YPd2P2 (P4/nmm)

YPd2P2 was built from YIr2P2 (P4/nmm; itself a constructed crystal) by replacing Ir by Rh, then replacing Rh by Pd.

We optimised the atoms and lattice with plane-wave r2SCAN in VASP, keeping the symmetry. For comparison we relaxed it with PBEsol (VASP) and the machine-learned potential PET-OMat-S.

Computing times, on virtual CPUs of a shared Intel Xeon server
Method | k-points | One run
r2SCAN (VASP) | 8×8×3 | not given
r2SCAN (GPAW) | 8×8×3 | 8 min on 6 CPUs
PBEsol (VASP) | 8×8×3 | not given
rSCAN (GPAW) | 8×8×3 | 6.8 min on 4 CPUs
OFR2 (VASP) | 8×8×3 | not given
HSE06 (VASP) | 8×8×4 | not given
PET-OMat-S | n/a | under 1 s on 1 CPU
One run is the wall time to compute the 10-atom cell from scratch, at fixed geometry with those k-points, plus any analysis of its bands, orbitals and charges, which differs between methods. HSE06 (VASP) takes its exact exchange from every second k-point along each axis.

The formation energy's elemental references include orthorhombic P. The density of states is a broadened average over interpolated bands, and can be 20% or more from the value at the Fermi level itself.

Tetragonal, P4/nmm (No. 129, origin choice 1), with a = 4.260 Å, c = 9.374 Å
P 2b (0, 0, 1/2), 2c (0, 1/2, 0.133)
Y 2c (1/2, 0, 0.257)
Pd 2a (0, 0, 0), 2c (0, 1/2, 0.383)

Formation energy (eV/atom): r2SCAN gives −0.955, PBEsol gives −0.975, PET-OMat-S gives −0.906
Volume per atom (Å³): r2SCAN gives 17.01, PBEsol gives 16.55, PET-OMat-S gives 17.18
Bulk modulus (GPa): PET-OMat-S gives 128
Density of states at E_F (states/eV per atom): r2SCAN gives 0.26, PBEsol gives 0.28

It has no band gap in r2SCAN. It has none in HSE06 either.

A sample of this composition has been made, with a cell that fits I4/mmm (Drachuck et al., 2016).

At 0 K, PET-OMat-S finds no imaginary vibration in a supercell of 40 atoms.